Relaxed structures: TiCo3

Biaxial strain was applied to TiCo3 in the (001) plane. Positive strain is tensile. The atoms and the rest of the lattice relaxed, so that the only stress is the imposed one.

TiCo3 (Pm-3m), spin-polarized, relaxed in LDA (CP2K):
{"group": "Pm-3m", "cell": {"a": 3.518}, "sites": [["Co", "3c", 0, 0.5, 0.5], ["Ti", "1a", 0, 0, 0]]}

TiCo3 (Pm-3m), -1.5% biaxial strain in the (001) plane, spin-polarized, relaxed in r2SCAN (our DFT code) (doubtful):
{"group": "P4/mmm", "cell": {"a": 3.532, "c": 3.674}, "sites": [["Co", "1c", 0.5, 0.5, 0], ["Co", "2e", 0, 0.5, 0.5], ["Ti", "1a", 0, 0, 0]]}

TiCo3 (Pm-3m), -0.75% biaxial strain in the (001) plane, spin-polarized, relaxed in r2SCAN (our DFT code) (doubtful):
{"group": "P4/mmm", "cell": {"a": 3.559, "c": 3.63}, "sites": [["Co", "1c", 0.5, 0.5, 0], ["Co", "2e", 0, 0.5, 0.5], ["Ti", "1a", 0, 0, 0]]}

TiCo3 (Pm-3m), -0.75% biaxial strain in the (001) plane, spin-polarized, relaxed in PBEsol (our DFT code) (doubtful: the cells may be in different spin or electronic states, so their differences needn't come from the stated change):
{"group": "P4/mmm", "cell": {"a": 3.521, "c": 3.535}, "sites": [["Co", "1c", 0.5, 0.5, 0], ["Co", "2e", 0, 0.5, 0.5], ["Ti", "1a", 0, 0, 0]]}

TiCo3 (Pm-3m), +0.75% biaxial strain in the (001) plane, spin-polarized, relaxed in r2SCAN (our DFT code) (doubtful):
{"group": "P4/mmm", "cell": {"a": 3.613, "c": 3.541}, "sites": [["Co", "1c", 0.5, 0.5, 0], ["Co", "2e", 0, 0.5, 0.5], ["Ti", "1a", 0, 0, 0]]}

TiCo3 (Pm-3m), +0.75% biaxial strain in the (001) plane, spin-polarized, relaxed in PBEsol (our DFT code):
{"group": "P4/mmm", "cell": {"a": 3.574, "c": 3.52}, "sites": [["Co", "1c", 0.5, 0.5, 0], ["Co", "2e", 0, 0.5, 0.5], ["Ti", "1a", 0, 0, 0]]}

TiCo3 (Pm-3m), +0.75% biaxial strain in the (001) plane, spin-polarized, relaxed in SOGGA (VASP):
{"group": "P4/mmm", "cell": {"a": 3.562, "c": 3.507}, "sites": [["Co", "1c", 0.5, 0.5, 0], ["Co", "2e", 0, 0.5, 0.5], ["Ti", "1a", 0, 0, 0]]}

TiCo3 (Pm-3m), +1.5% biaxial strain in the (001) plane, spin-polarized, relaxed in r2SCAN (our DFT code) (doubtful):
{"group": "P4/mmm", "cell": {"a": 3.64, "c": 3.497}, "sites": [["Co", "1c", 0.5, 0.5, 0], ["Co", "2e", 0, 0.5, 0.5], ["Ti", "1a", 0, 0, 0]]}

TiCo3 (Pm-3m), +1.5% biaxial strain in the (001) plane, spin-polarized, relaxed in PBEsol (our DFT code):
{"group": "P4/mmm", "cell": {"a": 3.601, "c": 3.489}, "sites": [["Co", "1c", 0.5, 0.5, 0], ["Co", "2e", 0, 0.5, 0.5], ["Ti", "1a", 0, 0, 0]]}

TiCo3 (Pm-3m), +1.5% biaxial strain in the (001) plane, spin-polarized, relaxed in SOGGA (VASP):
{"group": "P4/mmm", "cell": {"a": 3.589, "c": 3.476}, "sites": [["Co", "1c", 0.5, 0.5, 0], ["Co", "2e", 0, 0.5, 0.5], ["Ti", "1a", 0, 0, 0]]}

TiCo3 (Pm-3m), +1.5% biaxial strain in the (001) plane, other dimensions held, spin-polarized, relaxed in r2SCAN (our DFT code) (doubtful):
{"group": "P4/mmm", "cell": {"a": 3.64, "c": 3.586}, "sites": [["Co", "1c", 0.5, 0.5, 0], ["Co", "2e", 0, 0.5, 0.5], ["Ti", "1a", 0, 0, 0]]}

TiCo3 (Pm-3m), +1.5% biaxial strain in the (001) plane, other dimensions held, spin-polarized, relaxed in PBEsol (our DFT code):
{"group": "P4/mmm", "cell": {"a": 3.601, "c": 3.548}, "sites": [["Co", "1c", 0.5, 0.5, 0], ["Co", "2e", 0, 0.5, 0.5], ["Ti", "1a", 0, 0, 0]]}

TiCo3 (Pm-3m), +1.5% biaxial strain in the (001) plane, other dimensions held, spin-polarized, relaxed in SOGGA (VASP):
{"group": "P4/mmm", "cell": {"a": 3.589, "c": 3.536}, "sites": [["Co", "1c", 0.5, 0.5, 0], ["Co", "2e", 0, 0.5, 0.5], ["Ti", "1a", 0, 0, 0]]}
